Relaxed structures: Pt3Cu2Al3

In Pt3Cu2Al3, a fraction x of the Cu atoms was replaced by Ni. Every composition used one cell of 16 atoms with 4 of these sites, and the atoms and the lattice relaxed.

Pt3Cu2Al3 (P4mm), relaxed in r2SCAN (VASP):
{"group": "P4mm", "cell": {"a": 3.953, "c": 7.308}, "sites": [["Al", "1b", 0.5, 0.5, 0.966], ["Al", "2c", 0, 0.5, 0.2576], ["Cu", "1a", 0, 0, 0.0236], ["Cu", "1a", 0, 0, 0.5114], ["Pt", "1b", 0.5, 0.5, 0.465], ["Pt", "2c", 0, 0.5, 0.7594]]}

Pt3Cu2Al3 (P4mm), relaxed in PBEsol (VASP):
{"group": "P4mm", "cell": {"a": 3.933, "c": 7.313}, "sites": [["Al", "1a", 0, 0, 0.9661], ["Al", "2c", 0, 0.5, 0.2587], ["Cu", "1b", 0.5, 0.5, 0.0212], ["Cu", "1b", 0.5, 0.5, 0.512], ["Pt", "1a", 0, 0, 0.4685], ["Pt", "2c", 0, 0.5, 0.7574]]}

Pt6Cu3NiAl6 (I4mm), relaxed in PBEsol (VASP):
{"group": "I4mm", "cell": {"a": 5.525, "c": 14.648}, "sites": [["Al", "4b", 0, 0.5, 0.4839], ["Al", "8c", 0.2472, 0.2472, 0.1275], ["Cu", "2a", 0, 0, 0.2572], ["Cu", "2a", 0, 0, 0.5097], ["Cu", "2a", 0, 0, 0.7544], ["Ni", "2a", 0, 0, 0.017], ["Pt", "4b", 0, 0.5, 0.2337], ["Pt", "8c", 0.2488, 0.2488, 0.8791]]}

Pt3CuNiAl3 (I4mm), relaxed in PBEsol (VASP):
{"group": "I4mm", "cell": {"a": 5.522, "c": 14.548}, "sites": [["Al", "4b", 0, 0.5, 0.4846], ["Al", "8c", 0.2489, 0.2489, 0.1292], ["Cu", "2a", 0, 0, 0.2571], ["Cu", "2a", 0, 0, 0.5075], ["Ni", "2a", 0, 0, 0.0188], ["Ni", "2a", 0, 0, 0.7453], ["Pt", "4b", 0, 0.5, 0.2355], ["Pt", "8c", 0.2466, 0.2466, 0.8785]]}

Pt6CuNi3Al6 (I4mm), relaxed in PBEsol (VASP):
{"group": "I4mm", "cell": {"a": 5.494, "c": 14.515}, "sites": [["Al", "4b", 0, 0.5, 0.4857], ["Al", "8c", 0.2484, 0.2484, 0.1271], ["Cu", "2a", 0, 0, 0.7552], ["Ni", "2a", 0, 0, 0.0139], ["Ni", "2a", 0, 0, 0.2475], ["Ni", "2a", 0, 0, 0.517], ["Pt", "4b", 0, 0.5, 0.2352], ["Pt", "8c", 0.2481, 0.2481, 0.379]]}

Pt3Ni2Al3 (P4mm), relaxed in r2SCAN (VASP):
{"group": "P4mm", "cell": {"a": 3.894, "c": 7.233}, "sites": [["Al", "1a", 0, 0, 0.9725], ["Al", "2c", 0, 0.5, 0.2564], ["Ni", "1b", 0.5, 0.5, 0.0329], ["Ni", "1b", 0.5, 0.5, 0.4937], ["Pt", "1a", 0, 0, 0.4704], ["Pt", "2c", 0, 0.5, 0.7589]]}

Pt3Ni2Al3 (P4mm), relaxed in PBEsol (VASP):
{"group": "P4mm", "cell": {"a": 3.876, "c": 7.236}, "sites": [["Al", "1b", 0.5, 0.5, 0.9725], ["Al", "2c", 0, 0.5, 0.2569], ["Ni", "1a", 0, 0, 0.0303], ["Ni", "1a", 0, 0, 0.4969], ["Pt", "1b", 0.5, 0.5, 0.4724], ["Pt", "2c", 0, 0.5, 0.757]]}
